Crystal record: TaNb3As2Bi2 (Pmm2)

TaNb3As2Bi2 was modelled from TaNb3As2P2 (Pmm2; itself made from NbP by substitution) by replacing P by Bi.

How was it computed?
Structure relaxed by PBEsol in the program VASP. Relaxed separately: the machine-learned potential SevenNet-l3i5.

Computing times, on virtual CPUs of a shared server
Method | k-points | One run
PBEsol (VASP) | 8×8×2 | not given
MS2 (GPAW) | 8×8×2 | 4.6 min on 8 CPUs
SevenNet-l3i5 | n/a | under 1 s on 1 CPU
One run is the wall time to compute the 8-atom cell from scratch, at fixed geometry with those k-points, plus any analysis of its bands, orbitals and charges, which differs between methods.

What does the calculation predict?
Formation energy (eV/atom): PBEsol gives −0.140, SevenNet-l3i5 gives −0.122
Volume per atom (Å³): PBEsol gives 19.81, SevenNet-l3i5 gives 20.61
Bulk modulus (GPa): SevenNet-l3i5 gives 146

It has no band gap in PBEsol.

What is known of its stability?
At 0 K, SevenNet-l3i5 finds no imaginary vibration in a supercell of 32 atoms.

Where are the atoms?
Orthorhombic, Pmm2 (No. 25), with a = 3.581 Å, b = 3.593 Å, c = 12.314 Å
Bi 1a (0, 0, 0.9263), 1b (0, 1/2, 0.6545)
As 1d (1/2, 1/2, 0.4074), 1c (1/2, 0, 0.1788)
Nb 1a (0, 0, 0.4748), 1c (1/2, 0, 0.7498), 1b (0, 1/2, 0.2506)
Ta 1d (1/2, 1/2, 0.0273)